Relaxed structures: Cu2ZnSnS4

In Cu2ZnSnS4, every Sn atom was replaced by Ge or Pb. Each began in the structure of Cu2ZnSnS4, and the atoms and the lattice relaxed within its symmetry.

Cu2ZnGeS4 (Ama2), relaxed in PBEsol (VASP):
{"group": "Ama2", "cell": {"a": 7.712, "b": 7.425, "c": 10.336}, "sites": [["Cu", "4a", 0, 0, 0.4927], ["Cu", "4b", 0.25, 0.237, 0.2463], ["Ge", "4a", 0, 0, 0.0041], ["S", "4b", 0.25, 0.0071, 0.3847], ["S", "4b", 0.25, 0.4949, 0.3723], ["S", "8c", 0.0042, 0.2549, 0.1256], ["Zn", "4b", 0.25, 0.2755, 0.7488]]}

Cu2ZnPbS4 (Ama2), relaxed in PBEsol (VASP):
{"group": "Ama2", "cell": {"a": 7.614, "b": 7.889, "c": 10.633}, "sites": [["Cu", "4a", 0, 0, 0.4717], ["Cu", "4b", 0.25, 0.2493, 0.2452], ["Pb", "4a", 0, 0, 0.041], ["S", "4b", 0.25, 0.0002, 0.3549], ["S", "4b", 0.25, 0.4876, 0.371], ["S", "8c", 0.0036, 0.309, 0.1315], ["Zn", "4b", 0.25, 0.24, 0.7533]]}

Cu2ZnGeS4 (Ama2), held on the lattice of Cu2ZnSnS4, relaxed in r2SCAN (VASP):
{"group": "Ama2", "cell": {"a": 7.682, "b": 7.718, "c": 10.787}, "sites": [["Cu", "4a", 0, 0, 0.4929], ["Cu", "4b", 0.25, 0.2328, 0.2481], ["Ge", "4a", 0, 0, 0.0073], ["S", "4b", 0.25, 0.0063, 0.3817], ["S", "4b", 0.25, 0.4957, 0.3753], ["S", "8c", 0.003, 0.2498, 0.1226], ["Zn", "4b", 0.25, 0.2819, 0.7494]]}

Cu2ZnGeS4 (Ama2), held on the lattice of Cu2ZnSnS4, relaxed in PBEsol (VASP):
{"group": "Ama2", "cell": {"a": 7.61, "b": 7.689, "c": 10.69}, "sites": [["Cu", "4a", 0, 0, 0.4938], ["Cu", "4b", 0.25, 0.2367, 0.2489], ["Ge", "4a", 0, 0, 0.0089], ["S", "4b", 0.25, 0.0068, 0.3804], ["S", "4b", 0.25, 0.4938, 0.371], ["S", "8c", 0.0042, 0.2561, 0.1234], ["Zn", "4b", 0.25, 0.277, 0.7503]]}
